Orthorhombic LuCoAl from first principles

The starting structure is Materials Project mp-1222417.

VASP relaxed the atoms and the lattice in PBE, with PBE PAW potentials (Al, Co, Lu_3), a 520 eV cutoff, Gaussian smearing of 0.1 eV and 3×6×6 k-points along the computed cell's own vectors. The spins are collinear and spin–orbit coupling is left out, so no moment has an orbital part. An atom's moment is the part within a sphere round it, so the atoms' moments needn't add up to the cell's. In a test, such moments on V to Ni lay typically 0.2 to 0.4 μB from measured ordered moments. In a test, a search of spin orders like the one below ended with antiparallel spins for three in four known antiferromagnets, and with parallel ones for seven in eight ferromagnets.

Computing times, on virtual CPUs of a shared Intel Xeon server
Method | k-points | Work | Runs | Total CPU time
PBE (VASP) | 3×6×6 | 1 cell of 12 atoms, relaxed | 5 | 6.7 h
A total includes any relaxation, mostly from another method's geometry, and further runs for band edges, spin states, other properties or references, whose cells and meshes can differ.

The PBE formation energy is against the pure elements, each relaxed by the same method, and has no fitted corrections. In a test on known compounds, such values lay typically 0.05 eV per atom from measured enthalpies, and over 0.18 in one case of ten. It doesn't show whether the crystal is stable against other compounds.

The crystal is orthorhombic (Amm2). Its 12-atom cell in fractional coordinates:
a, b, c = 8.329, 5.256, 5.256 Å; α, β, γ = 60.66°, 90°, 90°
Al 0.2733 0.0039 0.0039
Al 0.7267 0.0039 0.0039
Al 0 0.6603 0.1654
Al 0 0.1654 0.6603
Co 0 0.166 0.166
Co 0.5 0.3605 0.8246
Co 0.5 0.8246 0.3605
Co 0.5 0.8252 0.8252
Lu 0.2024 0.666 0.666
Lu 0.3247 0.3291 0.3291
Lu 0.6753 0.3291 0.3291
Lu 0.7976 0.666 0.666

Spin moments in μB, in the same order of atoms:
PBE: 0.00 0.00 0.00 0.00 0.06 0.36 0.36 0.53 −0.02 −0.06 −0.06 −0.02

Property | Method and value
Net spin moment of the 12-atom cell | PBE gives 1.11 μB
Formation energy | PBE gives −0.425 eV/atom
Volume | PBE gives 16.72 Å³ per atom

In PBE the state given has parallel spins, and no gap or one of under 0.1 eV. Its spins started with sizes of 2.5 μB on Co. The crystal was first relaxed from a start with parallel spins, and two other patterns of signs were then tried at that geometry. The first state is the one given. The nearest other had antiparallel spins that cancel, and lay 2 meV per atom of Co above it. So small a difference leaves the true order open. The relaxation kept the symmetry of the atoms and their starting spins. Any distortions of under 0.02 Å were then averaged out.